Hf6NbN7 (R-3m)

The starting structure is that of HfN (Fm-3m), with 1/7 of the Hf replaced by Nb in one ordered arrangement.

VASP relaxed the cell in PBE, with PBE PAW potentials (N, Nb_sv, Hf_pv), a 520 eV cutoff, Gaussian smearing of 0.1 eV. A copy was also relaxed with the machine-learned potential PET-OMAD-S.

Computing times, on virtual CPUs of a shared server
Method | k-points | Work | Runs | Total CPU time
PBE (VASP) | 7×7×2 or 11×11×11 | 3 cells of 14 to 42 atoms, relaxed | 15 | 16 h
r2SCAN (VASP) | 11×11×11 | 2 cells of 14 atoms, relaxed | 7 | 17 h
PET-OMAD-S | n/a | 3 cells of 14 to 42 atoms, relaxed, some with phonons and elastic constants | 87 | 0.6 min
This crystal was computed as one of a series. A total includes any relaxation, mostly from another method's geometry, and further runs for band edges, spin states, other properties or references, whose cells and meshes can differ.

The density of states is a broadened average over interpolated bands, and can be 20% or more from the value at the Fermi level itself.

Formation energy (eV/atom): PBE gives −1.652, PET-OMAD-S gives −1.828
Bulk modulus (GPa): PET-OMAD-S gives 256
Density of states within 0.4 eV of E_F (states/eV per atom): PBE gives 0.32

At 0 K, PET-OMAD-S finds it unstable, with imaginary vibration in a supercell of 56 atoms (down to 232i cm⁻¹).

data_Hf6NbN7
_symmetry_space_group_name_H-M 'R-3m'
_symmetry_Int_Tables_number 166
_cell_length_a 3.198
_cell_length_b 3.198
_cell_length_c 54.713
_cell_angle_alpha 90
_cell_angle_beta 90
_cell_angle_gamma 120
loop_
_atom_site_label
_atom_site_fract_x
_atom_site_fract_y
_atom_site_fract_z
N1 0 0 0.3572
N2 0 0 0.0705
N3 0 0 0.2146
N4 0 0 0.5
Nb1 0 0 0
Hf1 0 0 0.2869
Hf2 0 0 0.4282
Hf3 0 0 0.1426